Tetragonal Ru8Si from first principles

This crystal was modelled from Ni8Si (I4/mmm) by replacing Ni by Ru.

How was it computed?
Our DFT code relaxed the cell in r2SCAN, with our DFT code's soft PAW datasets, plane waves to 500 eV, Gaussian smearing of 0.1 eV. A copy was also relaxed with the hybrid HSE06 (our DFT code), PBEsol (our DFT code) and the machine-learned potential MACE-MPA-0.

Computing times, on virtual CPUs of a shared AMD EPYC server
Method | k-points | One run
r2SCAN (our DFT code) | 10×10×10 | 84 s on 1 CPU
PBEsol (our DFT code) | 10×10×10 | 49 s on 1 CPU
r2SCAN (our DFT code, second run) | 10×10×10 | 1.9 min on 2 CPUs
MN15-L (VASP) | 10×10×10 | not given
HSE06 (our DFT code) | 10×10×10 | 40 s on 16 CPUs
HSEsol (our DFT code) | 10×10×10 | 85 s on 16 CPUs
MACE-MPA-0 | n/a | under 1 s on 1 CPU
PBEsol+DMFT (w2dynamics) | 10×10×10 | not given
One run is the wall time to compute the 9-atom cell from scratch, at fixed geometry with those k-points, plus any analysis of its bands, orbitals and charges, which differs between methods. DMFT's k-points and times are for primitive cells, which can have fewer atoms, and one run covers its bands and all the iterations of its loop.

HSE06 tends to make a metal's bands too wide and its moments too large, so a GGA is often nearer to measurement. The density of states is a broadened average over interpolated bands, and can be 20% or more from the value at the Fermi level itself.

Where are the atoms?
data_Ru8Si
_symmetry_space_group_name_H-M 'I4/mmm'
_symmetry_Int_Tables_number 139
_cell_length_a 8.016
_cell_length_b 8.016
_cell_length_c 3.775
_cell_angle_alpha 90
_cell_angle_beta 90
_cell_angle_gamma 90
loop_
_atom_site_label
_atom_site_fract_x
_atom_site_fract_y
_atom_site_fract_z
Si1 0 0 0
Ru1 0.3293 0.3293 0
Ru2 0 0.3381 0

What does the calculation predict?
Property | r2SCAN | HSE06 | PBEsol | MACE-MPA-0
Formation energy (eV/atom) | 0.013 | −0.008 | −0.003 | 0.008
Volume per atom (Å³) | 13.48 | 13.25 | 13.31 | 13.83
Bulk modulus (GPa) | 303 | n/a | 311 | 269
Density of states at E_F (states/eV per atom) | 0.88 | 0.61 | 0.92 | n/a
Shear modulus (GPa) | 145 | n/a | 150 | 131
Debye temperature from elasticity (K) | 497 | n/a | 504 | 474
Highest phonon at Γ (cm⁻¹) | n/a | n/a | 269 | 217

It has no band gap in r2SCAN, and the states at the Fermi level are mainly Ru d. It has none in HSE06 or HSEsol either. Dynamical mean-field theory (PBEsol+DMFT in w2dynamics; U = 4.7 eV and J = 0.62 eV on Ru d) describes the paramagnet at 600 K. Such results depend on U and J. The paramagnet is a Fermi liquid. It has a mass enhancement of 1.2 and no large unscreened d moment.

What is known of its stability?
At 0 K, PBEsol finds no imaginary vibration at the zone centre.